Relaxed structures: Cr2TaMoC4

A uniaxial stress strained Cr2TaMoC4 along [010]. Positive strain is tensile. Indices refer to the conventional cell of the ordered crystal (Pmm2). On the hexagonal axes of the simpler crystal in which Ta and Mo aren't told apart, [010] is of the type <0001>. The atoms and the rest of the lattice relaxed, so that the only stress is the imposed one.

Cr2TaMoC4 (Pmm2), relaxed in PBEsol (Quantum ESPRESSO):
{"group": "Pmm2", "cell": {"a": 2.835, "b": 5.424, "c": 4.916}, "sites": [["C", "2g", 0, 0.2684, 0.9963], ["C", "2h", 0.5, 0.2758, 0.5036], ["Cr", "1b", 0, 0.5, 0.3347], ["Cr", "1d", 0.5, 0.5, 0.8309], ["Mo", "1c", 0.5, 0, 0.8347], ["Ta", "1a", 0, 0, 0.3332]]}

Cr2TaMoC4 (Pmm2), -1.5% uniaxial strain along [010], relaxed in r2SCAN (VASP):
{"group": "Pmm2", "cell": {"a": 2.872, "b": 5.365, "c": 4.977}, "sites": [["C", "2g", 0, 0.2686, 0.9965], ["C", "2h", 0.5, 0.275, 0.5033], ["Cr", "1b", 0, 0.5, 0.3353], ["Cr", "1d", 0.5, 0.5, 0.8304], ["Mo", "1c", 0.5, 0, 0.835], ["Ta", "1a", 0, 0, 0.333]]}

Cr2TaMoC4 (Pmm2), -1.5% uniaxial strain along [010], relaxed in PBEsol (Quantum ESPRESSO):
{"group": "Pmm2", "cell": {"a": 2.845, "b": 5.343, "c": 4.932}, "sites": [["C", "2g", 0, 0.2689, 0.9962], ["C", "2h", 0.5, 0.2754, 0.5037], ["Cr", "1b", 0, 0.5, 0.335], ["Cr", "1d", 0.5, 0.5, 0.8309], ["Mo", "1c", 0.5, 0, 0.8345], ["Ta", "1a", 0, 0, 0.3332]]}

Cr2TaMoC4 (Pmm2), -0.75% uniaxial strain along [010], relaxed in r2SCAN (VASP):
{"group": "Pmm2", "cell": {"a": 2.867, "b": 5.406, "c": 4.969}, "sites": [["C", "2g", 0, 0.2683, 0.9966], ["C", "2h", 0.5, 0.2753, 0.5032], ["Cr", "1b", 0, 0.5, 0.3351], ["Cr", "1d", 0.5, 0.5, 0.8305], ["Mo", "1c", 0.5, 0, 0.8351], ["Ta", "1a", 0, 0, 0.333]]}

Cr2TaMoC4 (Pmm2), -0.75% uniaxial strain along [010], relaxed in PBEsol (Quantum ESPRESSO):
{"group": "Pmm2", "cell": {"a": 2.839, "b": 5.383, "c": 4.924}, "sites": [["C", "2g", 0, 0.2686, 0.9962], ["C", "2h", 0.5, 0.2756, 0.5037], ["Cr", "1b", 0, 0.5, 0.3348], ["Cr", "1d", 0.5, 0.5, 0.8309], ["Mo", "1c", 0.5, 0, 0.8346], ["Ta", "1a", 0, 0, 0.3332]]}

Cr2TaMoC4 (Pmm2), +0.75% uniaxial strain along [010], relaxed in r2SCAN (VASP):
{"group": "Pmm2", "cell": {"a": 2.856, "b": 5.488, "c": 4.953}, "sites": [["C", "2g", 0, 0.2678, 0.9968], ["C", "2h", 0.5, 0.2759, 0.5031], ["Cr", "1b", 0, 0.5, 0.3346], ["Cr", "1d", 0.5, 0.5, 0.8306], ["Mo", "1c", 0.5, 0, 0.8353], ["Ta", "1a", 0, 0, 0.3331]]}

Cr2TaMoC4 (Pmm2), +0.75% uniaxial strain along [010], relaxed in PBEsol (Quantum ESPRESSO):
{"group": "Pmm2", "cell": {"a": 2.83, "b": 5.465, "c": 4.907}, "sites": [["C", "2g", 0, 0.2682, 0.9963], ["C", "2h", 0.5, 0.276, 0.5035], ["Cr", "1b", 0, 0.5, 0.3346], ["Cr", "1d", 0.5, 0.5, 0.831], ["Mo", "1c", 0.5, 0, 0.8348], ["Ta", "1a", 0, 0, 0.3333]]}

Cr2TaMoC4 (Pmm2), +1.5% uniaxial strain along [010], relaxed in r2SCAN (VASP):
{"group": "Pmm2", "cell": {"a": 2.852, "b": 5.529, "c": 4.945}, "sites": [["C", "2g", 0, 0.2676, 0.9969], ["C", "2h", 0.5, 0.2763, 0.503], ["Cr", "1b", 0, 0.5, 0.3345], ["Cr", "1d", 0.5, 0.5, 0.8307], ["Mo", "1c", 0.5, 0, 0.8354], ["Ta", "1a", 0, 0, 0.3332]]}

Cr2TaMoC4 (Pmm2), +1.5% uniaxial strain along [010], relaxed in PBEsol (Quantum ESPRESSO):
{"group": "Pmm2", "cell": {"a": 2.826, "b": 5.505, "c": 4.899}, "sites": [["C", "2g", 0, 0.2681, 0.9964], ["C", "2h", 0.5, 0.2761, 0.5034], ["Cr", "1b", 0, 0.5, 0.3346], ["Cr", "1d", 0.5, 0.5, 0.831], ["Mo", "1c", 0.5, 0, 0.8348], ["Ta", "1a", 0, 0, 0.3333]]}

Cr2TaMoC4 (Pmm2), +1.5% uniaxial strain along [010], other dimensions held, relaxed in r2SCAN (VASP):
{"group": "Pmm2", "cell": {"a": 2.861, "b": 5.529, "c": 4.961}, "sites": [["C", "2g", 0, 0.2675, 0.9969], ["C", "2h", 0.5, 0.2761, 0.503], ["Cr", "1b", 0, 0.5, 0.3346], ["Cr", "1d", 0.5, 0.5, 0.8305], ["Mo", "1c", 0.5, 0, 0.8354], ["Ta", "1a", 0, 0, 0.3331]]}

Cr2TaMoC4 (Pmm2), +1.5% uniaxial strain along [010], other dimensions held, relaxed in PBEsol (Quantum ESPRESSO):
{"group": "Pmm2", "cell": {"a": 2.835, "b": 5.505, "c": 4.916}, "sites": [["C", "2g", 0, 0.2679, 0.9964], ["C", "2h", 0.5, 0.276, 0.5035], ["Cr", "1b", 0, 0.5, 0.3347], ["Cr", "1d", 0.5, 0.5, 0.8309], ["Mo", "1c", 0.5, 0, 0.8349], ["Ta", "1a", 0, 0, 0.3333]]}
